Crystal record: MgScPt (Cmcm)

The starting structure is a calculated one, made by putting other elements into a structure from the Materials Project or the Crystallography Open Database and relaxing it with the learned potential PET-OMat.

Method
r2SCAN: meta-GGA DFT (our DFT code), gave the structure
PBEsol: plane-wave DFT (our DFT code), relaxed for itself

Computing times, on virtual CPUs of a shared AMD EPYC server
Method | k-points | One run
r2SCAN (our DFT code) | 9×9×6 | 59 s on 1 CPU
PBEsol (our DFT code) | 9×9×6 | 42 s on 1 CPU
mBEEF (VASP) | 9×9×6 | not given
r2SCAN+SOC (our DFT code) | 9×9×6 | 48 s on 2 CPUs
HSE06 (our DFT code) | 7×7×5 | 32 s on 4 CPUs
HISS (our DFT code) | 7×7×5 | 34 s on 4 CPUs
One run is the wall time to compute the 6-atom cell from scratch, at fixed geometry with those k-points, plus any analysis of its bands, orbitals and charges, which differs between methods.

The plasma energy is the unscreened one, from the bands' slopes on the Fermi surface, which was sampled on a fine grid of its own, and not on the k-mesh. It is not the plasmon's energy, which is shifted by transitions between bands. Among metals that have been measured, Drude fits to optical data mostly come within 10% of such values for simple and noble metals. They are up to about 40% lower for transition metals and their compounds, and lower still for strongly correlated ones. The mean over directions is a root mean square. Spin-orbit coupling can matter with Pt: in tests on metals with 5d elements, it lowered the plasma energy by 5% typically and 17% at most. The resistivity is only the part that phonons cause in a perfect, ordered crystal, by the Boltzmann equation with harmonic phonons and no thermal expansion. In tests, half of 74 compounds measured 1.1 to 2 times r2SCAN's value, or 1.2 to 2.1 times PBEsol's, in part from their defects. A quarter measured more, carbides often several times as much, and a few about a third less than was computed. Spin-orbit coupling is left out, and can matter with Pt: in tests with Ta, W, Re, Ir and Pt, leaving it out put the resistivity 4 to 36% low. The mean over directions is the inverse of the mean conductivity, and is near a polycrystal's value.

Properties
Formation energy (eV/atom): r2SCAN gives −0.957, PBEsol gives −0.863
Volume per atom (Å³): r2SCAN gives 18.63, PBEsol gives 18.27
Resistivity from phonons at 300 K (mean over directions), in μΩ cm: r2SCAN gives 21.3, PBEsol gives 21.8
Drude plasma energy (mean over directions), in eV: r2SCAN gives 4.46, PBEsol gives 4.35

It has no band gap in r2SCAN. It has none in HSE06 or HISS either.

Stability
At 0 K, r2SCAN finds no imaginary vibration in a supercell of 108 atoms.

Structure
data_MgScPt
_symmetry_space_group_name_H-M 'Cmcm'
_symmetry_Int_Tables_number 63
_cell_length_a 4.327
_cell_length_b 9.252
_cell_length_c 5.585
_cell_angle_alpha 90
_cell_angle_beta 90
_cell_angle_gamma 90
loop_
_atom_site_label
_atom_site_fract_x
_atom_site_fract_y
_atom_site_fract_z
Mg1 0 0 0
Sc1 0 0.7032 0.25
Pt1 0 0.3918 0.25